Relaxed structures: AuNbS3

In AuNbS3, one Nb atom in 6 was replaced by Ti, Ru or Sn. All runs used one cell of 30 atoms, in which the atoms and the lattice relaxed.

AuNbS3 (P21/m), relaxed in optPBE-vdW (VASP):
{"group": "P2_1/m", "cell": {"a": 7.535, "b": 3.32, "c": 9.229, "beta": 105.1}, "sites": [["Au", "2e", 0.011, 0.25, 0.2901], ["Nb", "2e", 0.4673, 0.75, 0.1957], ["S", "2e", 0.2883, 0.75, 0.6856], ["S", "2e", 0.3266, 0.25, 0.996], ["S", "2e", 0.3294, 0.25, 0.3386]]}

AuNbS3 (P21/m), relaxed in HSE06+D3(BJ) (our DFT code):
{"group": "P2_1/m", "cell": {"a": 7.423, "b": 3.25, "c": 8.832, "beta": 109.33}, "sites": [["Au", "2e", 0.01, 0.25, 0.2953], ["Nb", "2e", 0.4678, 0.75, 0.1986], ["S", "2e", 0.2806, 0.75, 0.6671], ["S", "2e", 0.3227, 0.25, 0.984], ["S", "2e", 0.3297, 0.25, 0.3361]]}

Ti substituting for Nb in AuNbS3 (P21/m), 1 in 6, relaxed in r2SCAN+D3(BJ) (our DFT code):
30
Lattice="-7.453 0 0.2145 2.5756 0 -8.7387 0 -9.743 0" pbc="T T T"
S 0.133 -8.92 -8.567
S 0.133 -5.695 -8.567
S 0.139 -2.436 -8.566
Nb -1.892 -8.924 -6.919
Nb -1.892 -5.69 -6.919
Nb -1.89 -2.436 -6.92
Au -5.525 -7.307 -5.944
Au -5.539 -4.062 -5.95
Au -5.539 -0.81 -5.95
S -0.341 -7.307 -5.839
S -0.35 -4.059 -5.834
S -0.35 -0.812 -5.834
S -3.271 -4.058 -5.674
S -3.271 -0.813 -5.674
S -3.258 -7.307 -5.639
S -1.613 -8.908 -2.813
S -1.613 -5.707 -2.813
S -1.6 -2.436 -2.847
S -4.522 -8.925 -2.702
S -4.522 -5.69 -2.702
S -4.518 -2.436 -2.708
Au 0.664 -8.956 -2.585
Au 0.664 -5.659 -2.585
Au 0.671 -2.436 -2.591
Ti -3.021 -7.307 -1.586
Nb -2.988 -4.08 -1.617
Nb -2.988 -0.791 -1.617
S -5.023 -7.307 0.04
S -5.021 -4.063 0.029
S -5.021 -0.809 0.029

Ti substituting for Nb in AuNbS3 (P21/m), 1 in 6, relaxed in rVV10 (our DFT code):
30
Lattice="-7.5607 0 0.1477 2.5315 0 -8.8423 0 -9.8652 0" pbc="T T T"
S 0.059 -9.031 -8.703
S 0.059 -5.767 -8.703
S 0.065 -2.466 -8.702
Nb -2.005 -9.036 -7.035
Nb -2.005 -5.762 -7.035
Nb -2.003 -2.466 -7.037
Au -5.688 -7.399 -6.084
Au -5.702 -4.113 -6.091
Au -5.702 -0.82 -6.091
S -0.441 -7.399 -5.932
S -0.45 -4.11 -5.928
S -0.45 -0.822 -5.928
S -3.398 -4.109 -5.768
S -3.398 -0.823 -5.768
S -3.385 -7.399 -5.731
S -1.639 -9.02 -2.892
S -1.639 -5.778 -2.892
S -1.625 -2.466 -2.925
S -4.575 -9.034 -2.776
S -4.575 -5.763 -2.776
S -4.571 -2.466 -2.784
Au 0.675 -9.065 -2.616
Au 0.675 -5.732 -2.616
Au 0.681 -2.466 -2.621
Nb -3.026 -4.132 -1.671
Nb -3.026 -0.801 -1.671
Ti -3.059 -7.399 -1.64
S -5.097 -7.399 0.006
S -5.097 -4.114 -0.006
S -5.097 -0.819 -0.006

Ti substituting for Nb in AuNbS3 (P21/m), 1 in 6, relaxed in optPBE-vdW (VASP):
30
Lattice="-7.527 0 -0.0119 2.3292 0 -8.9634 0 -9.8476 0" pbc="T T T"
S -0.135 -9.017 -8.93
S -0.135 -5.754 -8.93
S -0.13 -2.462 -8.929
Nb -2.142 -9.02 -7.227
Nb -2.142 -5.751 -7.227
Nb -2.14 -2.462 -7.229
Au -5.776 -7.386 -6.371
Au -5.789 -4.104 -6.38
Au -5.789 -0.82 -6.38
S -0.569 -7.386 -6.163
S -0.577 -4.102 -6.16
S -0.577 -0.821 -6.16
S -3.498 -7.386 -5.901
S -3.509 -4.102 -5.933
S -3.509 -0.822 -5.933
S -1.698 -9.007 -3.012
S -1.698 -5.765 -3.012
S -1.684 -2.462 -3.042
S -4.616 -9.024 -2.828
S -4.616 -5.748 -2.828
S -4.611 -2.462 -2.831
Au 0.593 -9.059 -2.607
Au 0.593 -5.713 -2.607
Au 0.6 -2.462 -2.61
Nb -3.056 -4.124 -1.758
Nb -3.056 -0.8 -1.758
Ti -3.092 -7.386 -1.727
S -5.068 -4.106 -0.057
S -5.068 -0.817 -0.057
S -5.069 -7.386 -0.045

Ti substituting for Nb in AuNbS3 (P21/m), 1 in 6, relaxed in HSE06+D3(BJ) (our DFT code):
30
Lattice="-7.4024 0 0.2395 2.5942 0 -8.5049 0 -9.62 0" pbc="T T T"
S 0.17 -8.806 -8.292
S 0.17 -5.623 -8.292
S 0.174 -2.405 -8.291
Nb -1.855 -8.812 -6.706
Nb -1.855 -5.618 -6.706
Nb -1.853 -2.405 -6.706
Au -5.463 -7.215 -5.763
Au -5.478 -4.012 -5.768
Au -5.478 -0.798 -5.768
S -0.324 -7.215 -5.632
S -0.334 -4.008 -5.624
S -0.334 -0.802 -5.624
S -3.217 -4.007 -5.477
S -3.217 -0.803 -5.477
S -3.203 -7.215 -5.442
S -1.585 -2.405 -2.787
S -1.6 -8.789 -2.75
S -1.6 -5.641 -2.75
S -4.469 -2.405 -2.654
S -4.472 -8.81 -2.649
S -4.472 -5.62 -2.649
Au 0.671 -8.833 -2.511
Au 0.671 -5.597 -2.511
Au 0.677 -2.405 -2.514
Nb -2.954 -4.028 -1.573
Nb -2.954 -0.782 -1.573
Ti -2.991 -7.215 -1.54
S -4.985 -7.215 0.023
S -4.983 -4.011 0.013
S -4.983 -0.799 0.013

Ru substituting for Nb in AuNbS3 (P21/m), 1 in 6, relaxed in r2SCAN+D3(BJ) (our DFT code):
30
Lattice="-7.4295 0 0.1504 2.4917 0 -8.7325 0 -9.6318 0" pbc="T T T"
S 0.149 -8.778 -8.587
S 0.149 -5.67 -8.587
S 0.059 -2.408 -8.606
Nb -1.944 -2.408 -6.952
Nb -1.916 -8.831 -6.944
Nb -1.916 -5.616 -6.944
Au -5.564 -7.224 -6.051
Au -5.545 -4.016 -6.027
Au -5.545 -0.8 -6.027
S -0.379 -4.016 -5.874
S -0.379 -0.8 -5.874
S -0.394 -7.224 -5.836
S -3.31 -7.224 -5.717
S -3.292 -4.014 -5.669
S -3.292 -0.802 -5.669
S -1.648 -2.408 -2.874
S -4.536 -8.798 -2.797
S -1.656 -8.717 -2.807
S -1.656 -5.731 -2.807
S -4.536 -5.65 -2.797
S -4.549 -2.408 -2.733
Au 0.624 -8.73 -2.553
Au 0.624 -5.718 -2.553
Au 0.616 -2.408 -2.586
Ru -3.153 -7.224 -1.573
Nb -3.022 -4.09 -1.634
Nb -3.022 -0.726 -1.634
S -4.975 -7.224 -0.018
S -5.03 -4.033 -0.001
S -5.03 -0.783 -0.001

Ru substituting for Nb in AuNbS3 (P21/m), 1 in 6, relaxed in rVV10 (our DFT code):
30
Lattice="-7.5413 0 0.1178 2.4887 0 -8.8443 0 -9.759 0" pbc="T T T"
S 0.118 -8.899 -8.709
S 0.118 -5.74 -8.709
S 0.024 -2.44 -8.729
Nb -2.019 -2.44 -7.059
Nb -1.989 -8.949 -7.05
Nb -1.989 -5.69 -7.05
Au -5.694 -7.319 -6.165
Au -5.675 -4.067 -6.138
Au -5.675 -0.812 -6.138
S -0.441 -4.069 -5.953
S -0.441 -0.81 -5.953
S -0.455 -7.319 -5.917
S -3.401 -7.319 -5.807
S -3.382 -4.067 -5.757
S -3.382 -0.813 -5.757
S -4.591 -8.922 -2.863
S -1.679 -8.843 -2.871
S -1.679 -5.796 -2.871
S -4.591 -5.717 -2.863
S -1.676 -2.44 -2.935
S -4.605 -2.44 -2.793
Au 0.638 -8.865 -2.584
Au 0.638 -5.774 -2.584
Au 0.628 -2.44 -2.62
Nb -3.062 -4.144 -1.668
Nb -3.062 -0.735 -1.668
Ru -3.198 -7.319 -1.613
S -5.054 -7.319 -0.035
S -5.106 -4.087 -0.019
S -5.106 -0.793 -0.019

Ru substituting for Nb in AuNbS3 (P21/m), 1 in 6, relaxed in optPBE-vdW (VASP):
30
Lattice="-7.5171 0 0.0314 2.3765 0 -8.9665 0 -9.7262 0" pbc="T T T"
S 0 -8.864 -8.9
S 0 -5.725 -8.9
S -0.092 -2.432 -8.923
Nb -2.048 -8.917 -7.208
Nb -2.048 -5.672 -7.208
Nb -2.075 -2.432 -7.214
Au -5.707 -7.295 -6.383
Au -5.686 -4.054 -6.355
Au -5.686 -0.81 -6.355
S -0.482 -4.055 -6.156
S -0.482 -0.808 -6.156
S -0.499 -7.295 -6.113
S -3.432 -7.295 -5.93
S -3.411 -4.054 -5.887
S -3.411 -0.81 -5.887
S -1.732 -2.432 -3.006
S -4.632 -8.892 -2.887
S -1.733 -8.805 -2.932
S -1.733 -5.784 -2.932
S -4.632 -5.697 -2.887
S -4.649 -2.432 -2.812
Au 0.571 -8.83 -2.579
Au 0.571 -5.759 -2.579
Au 0.557 -2.432 -2.612
Ru -3.231 -7.295 -1.658
Nb -3.098 -4.132 -1.721
Nb -3.098 -0.731 -1.721
S -5.041 -7.295 -0.052
S -5.085 -4.073 -0.035
S -5.085 -0.791 -0.035

Ru substituting for Nb in AuNbS3 (P21/m), 1 in 6, relaxed in HSE06+D3(BJ) (our DFT code):
30
Lattice="-7.3739 0 0.1497 2.4764 0 -8.5259 0 -9.4766 0" pbc="T T T"
S 0.152 -8.63 -8.352
S 0.152 -5.585 -8.352
S 0.06 -2.369 -8.372
Nb -1.906 -8.684 -6.764
Nb -1.906 -5.531 -6.764
Nb -1.935 -2.369 -6.777
Au -5.5 -7.107 -5.918
Au -5.498 -3.949 -5.902
Au -5.498 -0.789 -5.902
S -0.385 -7.107 -5.676
S -0.382 -3.952 -5.705
S -0.382 -0.786 -5.705
S -3.26 -7.107 -5.509
S -3.256 -3.949 -5.497
S -3.256 -0.789 -5.497
S -4.492 -8.652 -2.773
S -1.651 -8.564 -2.759
S -1.651 -5.651 -2.759
S -4.492 -5.563 -2.773
S -1.643 -2.369 -2.831
S -4.501 -2.369 -2.704
Au 0.622 -8.613 -2.491
Au 0.622 -5.602 -2.491
Au 0.614 -2.369 -2.526
Nb -2.997 -4.033 -1.607
Nb -2.997 -0.705 -1.607
Ru -3.13 -7.107 -1.534
S -4.963 -7.107 -0.04
S -5.003 -3.972 -0.03
S -5.003 -0.767 -0.03

Sn substituting for Nb in AuNbS3 (P21/m), 1 in 6, relaxed in r2SCAN+D3(BJ) (our DFT code):
30
Lattice="-7.4694 0 0.3249 2.7039 0 -8.7786 0 -9.907 0" pbc="T T T"
S 0.269 -9.157 -8.51
S 0.269 -5.704 -8.51
S 0.234 -2.477 -8.527
Nb -1.798 -9.075 -6.889
Nb -1.798 -5.786 -6.889
Nb -1.79 -2.477 -6.897
Au -5.425 -7.43 -5.857
Au -5.455 -4.12 -5.866
Au -5.455 -0.834 -5.866
S -0.235 -7.43 -5.843
S -0.247 -4.12 -5.813
S -0.247 -0.834 -5.813
S -3.176 -4.123 -5.678
S -3.176 -0.831 -5.678
S -3.146 -7.43 -5.571
S -1.535 -9.186 -2.781
S -1.535 -5.675 -2.781
S -1.586 -2.477 -2.781
S -4.512 -9.212 -2.748
S -4.512 -5.649 -2.748
Au 0.726 -9.235 -2.627
Au 0.726 -5.625 -2.627
S -4.528 -2.477 -2.63
Au 0.685 -2.477 -2.584
Sn -3.064 -7.43 -1.556
Nb -2.976 -4.089 -1.554
Nb -2.976 -0.865 -1.554
S -5.023 -4.121 0.096
S -5.023 -0.833 0.096
S -5.173 -7.43 0.18

Sn substituting for Nb in AuNbS3 (P21/m), 1 in 6, relaxed in rVV10 (our DFT code):
30
Lattice="-7.582 0 0.2972 2.7076 0 -8.8823 0 -10.0543 0" pbc="T T T"
S 0.24 -9.31 -8.62
S 0.24 -5.771 -8.62
S 0.198 -2.514 -8.639
Nb -1.871 -9.207 -6.985
Nb -1.871 -5.874 -6.985
Nb -1.864 -2.514 -6.992
Au -5.548 -7.541 -5.955
Au -5.584 -4.182 -5.969
Au -5.584 -0.845 -5.969
S -0.292 -7.541 -5.922
S -0.307 -4.18 -5.884
S -0.307 -0.847 -5.884
S -3.265 -4.185 -5.757
S -3.265 -0.842 -5.757
S -3.231 -7.541 -5.633
S -4.564 -9.366 -2.813
S -1.548 -9.344 -2.848
S -4.564 -5.716 -2.813
S -1.548 -5.737 -2.848
S -1.61 -2.514 -2.837
Au 0.749 -9.378 -2.659
Au 0.749 -5.703 -2.659
S -4.585 -2.514 -2.684
Au 0.699 -2.514 -2.609
Sn -3.084 -7.541 -1.601
Nb -3.015 -4.143 -1.588
Nb -3.015 -0.884 -1.588
S -5.103 -4.182 0.082
S -5.103 -0.846 0.082
S -5.262 -7.541 0.177

Sn substituting for Nb in AuNbS3 (P21/m), 1 in 6, relaxed in optPBE-vdW (VASP):
30
Lattice="-7.5539 0 0.083 2.4409 0 -8.9914 0 -10.0325 0" pbc="T T T"
S -0.015 -9.292 -8.866
S -2.779 -7.524 -8.894
S -0.015 -5.757 -8.866
S -0.06 -2.508 -8.881
Nb -2.065 -9.191 -7.193
Nb -2.065 -5.858 -7.193
Nb -2.061 -2.508 -7.196
Au -5.701 -7.524 -6.277
Au -5.731 -4.171 -6.301
Au -5.731 -0.845 -6.301
S -0.48 -7.524 -6.168
S -0.491 -4.172 -6.133
S -0.491 -0.844 -6.133
S -3.435 -4.178 -5.931
S -3.435 -0.838 -5.931
S -3.408 -7.524 -5.832
S -1.623 -9.324 -3.006
S -1.623 -5.725 -3.006
S -1.681 -2.508 -2.988
S -4.618 -9.353 -2.884
S -4.618 -5.696 -2.884
Au 0.651 -9.371 -2.662
Au 0.651 -5.678 -2.662
S -4.643 -2.508 -2.739
Au 0.603 -2.508 -2.588
Sn -3.127 -7.524 -1.711
Nb -3.056 -4.134 -1.703
Nb -3.056 -0.882 -1.703
S -5.077 -4.171 0.007
S -5.077 -0.845 0.007

Sn substituting for Nb in AuNbS3 (P21/m), 1 in 6, relaxed in HSE06+D3(BJ) (our DFT code):
30
Lattice="-7.4253 0 0.3516 2.7294 0 -8.5466 0 -9.7743 0" pbc="T T T"
S 0.266 -2.444 -8.256
S 0.306 -9.035 -8.234
S 0.306 -5.627 -8.234
Nb -1.758 -8.953 -6.671
Nb -1.758 -5.708 -6.671
Nb -1.755 -2.444 -6.683
Au -5.367 -7.331 -5.673
Au -5.4 -4.065 -5.689
Au -5.4 -0.822 -5.689
S -0.214 -7.331 -5.628
S -0.228 -4.06 -5.607
S -0.228 -0.827 -5.607
S -3.127 -4.066 -5.483
S -3.127 -0.821 -5.483
S -3.091 -7.331 -5.374
S -4.463 -9.08 -2.694
S -1.517 -9.057 -2.715
S -4.463 -5.582 -2.694
S -1.517 -5.604 -2.715
S -1.573 -2.444 -2.715
S -4.485 -2.444 -2.576
Au 0.741 -9.073 -2.549
Au 0.741 -5.588 -2.549
Au 0.693 -2.444 -2.502
Sn -3.006 -7.331 -1.533
Nb -2.951 -4.037 -1.511
Nb -2.951 -0.85 -1.511
S -4.991 -4.069 0.08
S -4.991 -0.819 0.08
S -5.128 -7.331 0.163
